Relaxed structures: CuSe

Films of CuSe with (110) faces were cut to different thicknesses. Each has the bulk's composition, and bare surfaces. The in-plane lattice was held at the bulk's, and all atoms relaxed.

CuSe (F-43m), relaxed in PBEsol (our DFT code):
{"group": "F-43m", "cell": {"a": 5.4}, "sites": [["Cu", "4c", 0.25, 0.25, 0.25], ["Se", "4a", 0, 0, 0]]}

CuSe (F-43m), relaxed in PBE+D4 (CP2K):
{"group": "F-43m", "cell": {"a": 5.457}, "sites": [["Cu", "4c", 0.25, 0.25, 0.25], ["Se", "4a", 0, 0, 0]]}

The (110) surface of CuSe (F-43m), 3.8 Å film, relaxed in PBEsol (our DFT code):
4
Lattice="5.4004 0 0 0 3.8187 0 0 0 14.9119" pbc="T T F"
Se 2.895 1.909 6.313
Cu 3.856 0 7.152
Cu 1.155 1.909 7.76
Se 0.195 0 8.599

The (110) surface of CuSe (F-43m), 3.8 Å film, relaxed in r2SCAN (our DFT code):
4
Lattice="5.4425 0 0 0 3.8484 0 0 0 14.9119" pbc="T T F"
Se 2.917 1.924 6.323
Cu 3.886 0 7.144
Cu 1.164 1.924 7.768
Se 0.196 0 8.589

The (110) surface of CuSe (F-43m), 3.8 Å film, relaxed in PBE+D4 (CP2K):
4
Lattice="5.4569 0 0 0 3.8586 0 0 0 14.9119" pbc="T T F"
Se 2.918 1.929 6.256
Cu 3.903 0 7.146
Cu 1.175 1.929 7.766
Se 0.19 0 8.656

The (110) surface of CuSe (F-43m), 5.7 Å film, relaxed in PBEsol (our DFT code):
6
Lattice="5.4004 0 0 0 3.8187 0 0 0 16.8237" pbc="T T F"
Se 2.76 1.909 6.31
Cu 3.711 0 7.106
Se 0.23 0 8.412
Cu 1.679 1.909 8.412
Cu 3.711 0 9.717
Se 2.76 1.909 10.514

The (110) surface of CuSe (F-43m), 5.7 Å film, relaxed in r2SCAN (our DFT code):
6
Lattice="5.4425 0 0 0 3.8484 0 0 0 16.8237" pbc="T T F"
Se 2.784 1.924 6.329
Cu 3.783 0 7.032
Se 0.2 0 8.412
Cu 1.634 1.924 8.412
Cu 3.783 0 9.792
Se 2.784 1.924 10.495

The (110) surface of CuSe (F-43m), 5.7 Å film, relaxed in PBE+D4 (CP2K):
6
Lattice="5.4569 0 0 0 3.8586 0 0 0 16.8237" pbc="T T F"
Se 2.734 1.929 6.227
Cu 3.761 0 7.056
Se 0.24 0 8.412
Cu 1.778 1.929 8.412
Cu 3.761 0 9.768
Se 2.734 1.929 10.597

The (110) surface of CuSe (F-43m), 7.6 Å film, relaxed in PBEsol (our DFT code):
8
Lattice="5.4004 0 0 0 3.8187 0 0 0 18.7356" pbc="T T F"
Se 2.762 1.909 6.317
Cu 3.679 0 7.134
Cu 1.529 1.909 8.272
Se 0.131 0 8.47
Se 2.831 1.909 10.266
Cu 4.229 0 10.464
Cu 0.979 1.909 11.601
Se 0.062 0 12.419

The (110) surface of CuSe (F-43m), 7.6 Å film, relaxed in r2SCAN (our DFT code):
8
Lattice="5.4425 0 0 0 3.8484 0 0 0 18.7356" pbc="T T F"
Se 2.775 1.924 6.315
Cu 3.785 0 7
Cu 1.505 1.924 8.264
Se 0.098 0 8.466
Se 2.82 1.924 10.269
Cu 4.226 0 10.472
Cu 1.064 1.924 11.735
Se 0.054 0 12.42

The (110) surface of CuSe (F-43m), 7.6 Å film, relaxed in PBE+D4 (CP2K):
8
Lattice="5.4569 0 0 0 3.8586 0 0 0 18.7356" pbc="T T F"
Se 2.781 1.929 6.238
Cu 3.698 0 7.133
Cu 1.564 1.929 8.241
Se 0.143 0 8.462
Se 2.871 1.929 10.274
Cu 4.292 0 10.494
Cu 0.969 1.929 11.603
Se 0.053 0 12.498

The (110) surface of CuSe (F-43m), 9.6 Å film, relaxed in PBEsol (our DFT code):
10
Lattice="5.4004 0 0 0 3.8187 0 0 0 20.6474" pbc="T T F"
Se 2.929 1.909 6.414
Cu 3.4 0 7.643
Cu 1.545 1.909 8.262
Se 0.168 0 8.474
Cu 4.149 0 10.324
Se 2.72 1.909 10.324
Se 0.168 0 12.173
Cu 1.545 1.909 12.385
Cu 3.4 0 13.004
Se 2.929 1.909 14.234

The (110) surface of CuSe (F-43m), 9.6 Å film, relaxed in r2SCAN (our DFT code):
10
Lattice="5.4425 0 0 0 3.8484 0 0 0 20.6474" pbc="T T F"
Se 2.764 1.924 6.278
Cu 3.669 0 7.163
Cu 1.548 1.924 8.267
Se 0.136 0 8.458
Cu 4.151 0 10.324
Se 2.744 1.924 10.324
Se 0.136 0 12.189
Cu 1.548 1.924 12.38
Cu 3.669 0 13.485
Se 2.764 1.924 14.37

The (110) surface of CuSe (F-43m), 9.6 Å film, relaxed in PBE+D4 (CP2K):
10
Lattice="5.4569 0 0 0 3.8586 0 0 0 20.6474" pbc="T T F"
Se 2.955 1.929 6.345
Cu 3.444 0 7.616
Cu 1.56 1.929 8.226
Se 0.173 0 8.462
Cu 4.184 0 10.324
Se 2.743 1.929 10.324
Se 0.173 0 12.185
Cu 1.56 1.929 12.421
Cu 3.444 0 13.032
Se 2.955 1.929 14.303
